TiNi2 (Immm)

TiNi2 was built from VNi2 (Immm) by replacing V by Ti.

We optimised the atoms and lattice with plane-wave PBEsol in VASP, keeping the symmetry. For comparison we relaxed it with BEEF-vdW (VASP).

Computing times, on virtual CPUs of a shared Intel Xeon server
Method | k-points | One run
PBEsol (VASP) | 16×16×16 | 2.2 min on 1 CPU
BEEF-vdW (VASP) | 16×16×16 | 2.5 min on 1 CPU
r2SCAN (VASP) | 16×16×16 | 2.3 min on 8 CPUs
RPA@PBEsol (VASP) | n/a | 35 min on 16 CPUs
One run is the wall time to compute the 3-atom cell from scratch, at fixed geometry with those k-points, plus any analysis of its bands, orbitals and charges, which differs between methods. The RPA's time for a cell covers about twenty starts of its program, on the primitive cell and several k-meshes, which count as one run.

The cell's proportions changed by 60% as it relaxed. A machine-learned potential finds that this structure, once disturbed, distorts and gains at least 10 meV per atom. The properties listed below are for a state with no moment on Ni. The Fermi velocity is from interpolated bands, which at times puts it 10 to 20% too low. BEEF-vdW is a GGA with nonlocal correlation for dispersion forces, fitted with surface chemistry in mind. The density of states is a broadened average over interpolated bands, and can be 20% or more from the value at the Fermi level itself.

data_TiNi2
_symmetry_space_group_name_H-M 'Immm'
_symmetry_Int_Tables_number 71
_cell_length_a 2.843
_cell_length_b 3.23
_cell_length_c 7.815
_cell_angle_alpha 90
_cell_angle_beta 90
_cell_angle_gamma 90
loop_
_atom_site_label
_atom_site_fract_x
_atom_site_fract_y
_atom_site_fract_z
Ti1 0 0 0
Ni1 0 0 0.335

The machine-learned potential SevenNet-l3i5 relaxes the crystal into a higher symmetry, or very nearly so. The RPA's numerical error is about 5 meV per atom in a crystal with a clear gap and 15 in one without (40 in a magnetic metal), or at times three times that, so it doesn't resolve smaller differences. Its formation energies count from magnetic elements whose own energies can be 0.1 to 0.2 eV per atom off. In RPA@PBEsol (VASP), at the PBEsol geometry and so with some strain energy, this crystal's formation energy from the elements is −0.363 eV/atom.

Property | PBEsol | BEEF-vdW
Formation energy (eV/atom) | −0.423 | −0.405
Volume per atom (Å³) | 11.96 | 12.63
Density of states at E_F (states/eV per atom) | 0.67 | 0.73
Mean Fermi velocity (10⁵ m/s) | 3.1 | 2.9

It has no band gap in PBEsol, and the states at the Fermi level are mainly Ni d and Ti d.